Tetragonal Fe4PtAl5 from first principles

This crystal was derived from Fe4NiAl5 (P4/mmm) by replacing Ni by Pt.

How was it computed?
VASP relaxed the cell in PBEsol, with PBE PAW potentials (Al, Fe, Pt), a 500 eV cutoff, Gaussian smearing of 0.1 eV. A copy was also relaxed with the machine-learned potential MACE-MPA-0.

Computing times, on virtual CPUs of a shared Intel Xeon server
Method | k-points | One run
PBEsol (VASP) | 12×12×3 | not given
rMS-RPBEl (VASP) | 12×12×3 | not given
MACE-MPA-0 | n/a | under 1 s on 1 CPU
PBEsol+DMFT (w2dynamics) | 12×12×2 | 13 min on 8 CPUs
One run is the wall time to compute the 10-atom cell from scratch, at fixed geometry with those k-points, plus any analysis of its bands, orbitals and charges, which differs between methods. DMFT's k-points and times are for primitive cells, which can have fewer atoms, and one run covers its bands and all the iterations of its loop.

The anisotropy is the energy with the spins across an axis, as a mean over such directions, less that with them along it. Here that axis is the crystal's main axis of symmetry. It is the spin-orbit part alone, with no dipolar or shape energy, for a perfectly ordered crystal at 0 K, from the magnetic force theorem on a finer k-mesh than the one listed (in the first method, 22×22×5). In tests on 17 metals, PBEsol gave the measured sign for 16, but came within a factor of two for only 10. The spins were started parallel, and another order may lie lower.

Where are the atoms?
data_Fe4PtAl5
_symmetry_space_group_name_H-M 'P4/mmm'
_symmetry_Int_Tables_number 123
_cell_length_a 2.888
_cell_length_b 2.888
_cell_length_c 14.387
_cell_angle_alpha 90
_cell_angle_beta 90
_cell_angle_gamma 90
loop_
_atom_site_label
_atom_site_fract_x
_atom_site_fract_y
_atom_site_fract_z
Al1 0.5 0.5 0.5
Al2 0.5 0.5 0.1166
Al3 0.5 0.5 0.3047
Fe1 0 0 0.2072
Fe2 0 0 0.4031
Pt1 0 0 0

What does the calculation predict?
Formation energy (eV/atom): PBEsol gives −0.504, MACE-MPA-0 gives −0.473
Spin moment per atom (μB): PBEsol gives 0.19
Volume per atom (Å³): PBEsol gives 12.00, MACE-MPA-0 gives 12.23
Magnetocrystalline anisotropy (positive for an easy axis), in meV/atom: PBEsol gives 0.013

It has no band gap in PBEsol, and the states at the Fermi level are mainly Fe d. The force field EAM has no result, as it relaxes the crystal to another structure. Dynamical mean-field theory (PBEsol+DMFT in w2dynamics; U = 6.6 eV and J = 0.82 eV on Fe d) describes the paramagnet at 600 K. Such results depend on U and J. The paramagnet is a Fermi liquid. It has a mass enhancement of 1.7 and no large unscreened d moment.

What is known of its stability?
At 0 K, MACE-MPA-0 finds no imaginary vibration in a supercell of 40 atoms.